Relaxed structures: HfFe6Ga6

One point defect at a time was put into HfFe6Ga6: Hf-on-Fe antisite (site 2 of 2); Ga vacancy (site 1 of 3); Ga vacancy (site 3 of 3). The perfect cell has 26 atoms. Its lattice was held, and the atoms relaxed.

HfFe6Ga6 (Immm), spin-polarized, relaxed in r2SCAN:
{"group": "Immm", "cell": {"a": 4.982, "b": 8.438, "c": 8.556}, "sites": [["Fe", "4h", 0, 0.2582, 0.5], ["Fe", "8k", 0.25, 0.25, 0.25], ["Ga", "4g", 0, 0.331, 0], ["Ga", "4i", 0, 0, 0.3423], ["Ga", "4j", 0, 0.5, 0.3213], ["Hf", "2a", 0, 0, 0]]}

HfFe6Ga6 (Immm), spin-polarized, relaxed in PBEsol:
{"group": "Immm", "cell": {"a": 4.909, "b": 8.246, "c": 8.444}, "sites": [["Fe", "4h", 0, 0.2578, 0.5], ["Fe", "8k", 0.25, 0.25, 0.25], ["Ga", "4g", 0, 0.3324, 0], ["Ga", "4i", 0, 0, 0.3417], ["Ga", "4j", 0, 0.5, 0.3226], ["Hf", "2a", 0, 0, 0]]}

A neutral Hf-on-Fe antisite (site 2 of 2) in HfFe6Ga6 (Immm), 26-atom cell, spin-polarized, relaxed in r2SCAN:
26
Lattice="-2.4908 4.2191 4.2779 2.4908 -4.2191 4.2779 7.4723 4.2191 -4.2779" pbc="T T T"
Hf 7.43 4.228 -4.235
Fe 6.227 2.11 -2.139
Fe 8.682 2.135 -2.133
Ga 7.312 4.156 -1.288
Fe 2.53 2.1 -0.051
Fe 7.451 2.021 0.012
Ga 4.996 2.781 -0.006
Ga 4.967 5.657 0.006
Ga 2.651 4.282 1.288
Ga 2.57 -0.069 1.412
Ga 7.445 4.22 1.394
Ga 7.447 -0.003 1.535
Fe 3.736 -2.11 2.139
Hf 1.245 2.11 2.139
Fe 3.802 2.093 2.137
Fe 6.227 2.11 2.139
Fe 8.652 2.126 2.141
Fe 1.281 6.303 2.133
Ga 5.006 4.222 2.743
Ga 5.009 -0.001 2.884
Ga -0.079 4.288 2.866
Ga 2.404 -1.369 4.172
Hf 2.533 4.21 4.235
Fe -0.039 2.119 4.329
Fe 5.003 2.198 4.266
Ga 2.577 1.369 4.384

A neutral Hf-on-Fe antisite (site 2 of 2) in HfFe6Ga6 (Immm), 26-atom cell, spin-polarized, relaxed in PBEsol:
26
Lattice="-2.4547 4.123 4.222 2.4547 -4.123 4.222 7.3641 4.123 -4.222" pbc="T T T"
Fe 6.137 2.062 -2.111
Fe 8.559 2.084 -2.107
Ga 7.208 4.05 -1.269
Hf 9.757 0.016 0.038
Fe 7.335 1.96 0.016
Fe 2.472 2.057 -0.035
Ga 4.907 2.727 0
Ga 4.912 5.519 0
Ga 2.611 4.196 1.269
Ga 2.542 -0.074 1.38
Ga 7.356 4.124 1.371
Ga 7.342 -0.009 1.527
Fe 3.682 -2.062 2.111
Fe 3.73 2.049 2.13
Hf 1.227 2.062 2.111
Fe 6.137 2.062 2.111
Fe 8.544 2.074 2.092
Fe 1.26 6.162 2.107
Ga 4.932 4.133 2.695
Ga -0.087 4.197 2.842
Ga 4.918 -0.001 2.851
Ga 2.363 -1.321 4.101
Fe 4.939 2.163 4.206
Hf 2.517 4.107 4.184
Ga 2.546 1.321 4.343
Fe -0.018 2.066 4.257

A neutral Ga vacancy (site 1 of 3) in HfFe6Ga6 (Immm), 26-atom cell, spin-polarized, relaxed in r2SCAN:
25
Lattice="-2.4908 4.2191 4.2779 2.4908 -4.2191 4.2779 7.4723 4.2191 -4.2779" pbc="T T T"
Fe 6.248 6.287 -2.176
Hf 4.995 0.025 0
Fe 2.502 1.981 0
Fe 7.446 1.988 0
Ga 4.967 2.776 0
Ga 4.984 5.945 0
Ga 2.458 4.173 1.336
Ga 2.49 -0.055 1.544
Ga 7.476 -0.034 1.557
Fe 1.24 2.064 2.124
Fe 3.741 2.069 2.135
Fe 6.211 2.069 2.122
Fe 1.251 6.288 2.143
Fe 3.72 6.288 2.156
Fe 6.248 6.287 2.176
Ga -0.001 4.164 2.734
Ga 4.985 4.185 2.721
Ga 0.027 -0.043 2.938
Ga 4.949 -0.046 2.942
Hf 2.483 -3.706 4.278
Ga 2.5 1.48 4.278
Fe 0.027 2.127 4.278
Fe 4.962 2.148 4.278
Ga 0.027 -0.043 5.618
Fe 1.24 2.064 6.432

A neutral Ga vacancy (site 1 of 3) in HfFe6Ga6 (Immm), 26-atom cell, spin-polarized, relaxed in PBEsol:
25
Lattice="-2.4547 4.123 4.222 2.4547 -4.123 4.222 7.3641 4.123 -4.222" pbc="T T T"
Fe 6.148 6.127 -2.127
Ga 7.395 4.065 -1.339
Fe 2.475 1.937 0
Fe 7.343 1.964 0
Ga 4.896 2.714 0
Ga 4.9 5.893 0
Ga 2.422 4.065 1.319
Ga 7.395 4.065 1.339
Ga 2.44 -0.065 1.527
Ga 7.386 -0.045 1.502
Fe 1.241 2.016 2.12
Fe 3.678 2.022 2.109
Fe 6.115 2.004 2.087
Fe 1.223 6.145 2.113
Fe 3.66 6.127 2.135
Fe 6.148 6.127 2.127
Ga -0.014 4.058 2.695
Ga 4.931 4.078 2.72
Ga 4.876 -0.058 2.903
Hf 2.464 -3.414 4.222
Ga 2.461 1.366 4.222
Fe 0.025 2.078 4.222
Fe 4.88 2.079 4.222
Hf 2.461 4.108 4.222
Fe 1.241 2.016 6.324

A neutral Ga vacancy (site 3 of 3) in HfFe6Ga6 (Immm), 26-atom cell, spin-polarized, relaxed in r2SCAN:
25
Lattice="-2.4908 4.2191 4.2779 2.4908 -4.2191 4.2779 7.4723 4.2191 -4.2779" pbc="T T T"
Hf 0.081 0.041 0.032
Fe 2.492 1.946 -0.001
Fe 7.472 2.067 0.001
Ga 4.97 2.765 0.001
Ga 4.993 5.674 0.001
Ga 2.518 4.173 1.371
Ga 7.472 0 1.51
Fe 1.244 -2.024 2.129
Fe 3.739 -2.031 2.118
Fe 1.242 2.031 2.118
Fe 3.738 2.024 2.129
Fe 6.23 2.117 2.14
Fe 3.733 6.321 2.14
Ga 0 4.219 2.707
Ga 4.982 4.219 2.797
Ga 0.017 0.007 2.933
Ga 4.964 -0.007 2.933
Ga 2.502 -1.377 4.269
Ga 2.48 1.377 4.269
Fe 4.982 2.152 4.279
Fe -0.001 2.273 4.277
Hf 2.409 4.179 4.31
Ga -0.028 0.046 5.649
Fe 1.243 -2.103 6.406
Fe 3.739 2.103 6.406

A neutral Ga vacancy (site 3 of 3) in HfFe6Ga6 (Immm), 26-atom cell, spin-polarized, relaxed in PBEsol:
25
Lattice="-2.4547 4.123 4.222 2.4547 -4.123 4.222 7.3641 4.123 -4.222" pbc="T T T"
Fe 6.146 2.069 -2.11
Fe 2.451 1.943 0.022
Fe 7.369 2.012 0.004
Ga 4.909 2.725 -0.009
Ga 4.91 5.521 -0.009
Hf 0.107 0.027 0.057
Hf 4.803 -0.027 0.057
Ga 2.47 4.123 1.351
Ga 7.349 4.123 1.351
Ga 7.364 0 1.491
Fe 6.128 -2.053 2.105
Fe 1.243 2.047 2.082
Fe 3.665 2.047 2.089
Fe -1.218 2.053 2.105
Fe 6.127 2.054 2.112
Ga 0 4.123 2.701
Ga 4.909 4.123 2.772
Ga 0.108 0.007 2.881
Ga 4.802 -0.007 2.881
Ga 2.456 -1.354 4.187
Ga 2.453 1.354 4.187
Fe 4.905 2.111 4.226
Fe 0.004 2.18 4.244
Fe -1.21 2.076 6.311
Fe 1.212 2.076 6.304
